Computed properties of Ba2Se2S (Cmc21)

Ba2Se2S was modelled from Ba2Se3 (Cmc21) by replacing 33.3% of the Se by S in an ordered pattern.

Structure relaxed by r2SCAN in our DFT code. Also run on that structure: the hybrid HSE06 (our DFT code) and the hybrid DD-r2SCANH (VASP). Relaxed separately: PBEsol (our DFT code).

Computing times, on virtual CPUs of a shared Intel Xeon server
Method | k-points | One run
r2SCAN (our DFT code) | 4×4×3 | 2 min on 1 CPU
PBEsol (our DFT code) | 4×4×3 | 73 s on 1 CPU
HSE06 (our DFT code) | 2×2×2 | 81 s on 1 CPU
DD-r2SCANH (VASP) | 2×2×2 | not given
One run is the wall time to compute the 10-atom cell from scratch, at fixed geometry with those k-points, plus any analysis of its bands, orbitals and charges, which differs between methods. One run of DD-r2SCANH (VASP) leaves out the run for its permittivity.

The formation energy's elemental references include the S8 molecule. DD-r2SCANH is a dielectric-dependent global hybrid on r2SCAN, whose share of exact exchange is 1/ε∞. By the cell's electronic permittivity in r2SCAN, 1/ε∞ is 16.6%.

Property | Method and value
Band gap (eV) | r2SCAN gives 2.12, HSE06 gives 2.55, PBEsol gives 1.51, DD-r2SCANH gives 3.01
Formation energy (eV/atom) | r2SCAN gives −1.879, PBEsol gives −1.653
Volume per atom (Å³) | r2SCAN gives 32.08, PBEsol gives 30.28
Mean static permittivity | r2SCAN gives 15.0, PBEsol gives 17.4
Bulk modulus (GPa) | PBEsol gives 38
Harmonic-mean electron mass (m_e) | PBEsol gives 0.476

In r2SCAN the valence edge is mainly Se p; the conduction edge is mainly Ba d.

At 0 K, r2SCAN finds no imaginary vibration at the zone centre. Its r2SCAN energy of mixing from Ba2Se3 and Ba2S3 in the Cmc21 structure is −20 meV/atom.

data_Ba2Se2S
_symmetry_space_group_name_H-M 'Cmc21'
_symmetry_Int_Tables_number 36
_cell_length_a 8.43
_cell_length_b 9.101
_cell_length_c 8.361
_cell_angle_alpha 90
_cell_angle_beta 90
_cell_angle_gamma 90
loop_
_atom_site_label
_atom_site_fract_x
_atom_site_fract_y
_atom_site_fract_z
Se1 0 0.1 0.6828
S1 0 0.2967 0.2472
Se2 0 0.5499 0.2715
Ba1 0.2407 0.1505 0.0021

Ba has 2 S at 3.09 to 3.18 and 5 Se at 3.27 to 3.50 Å.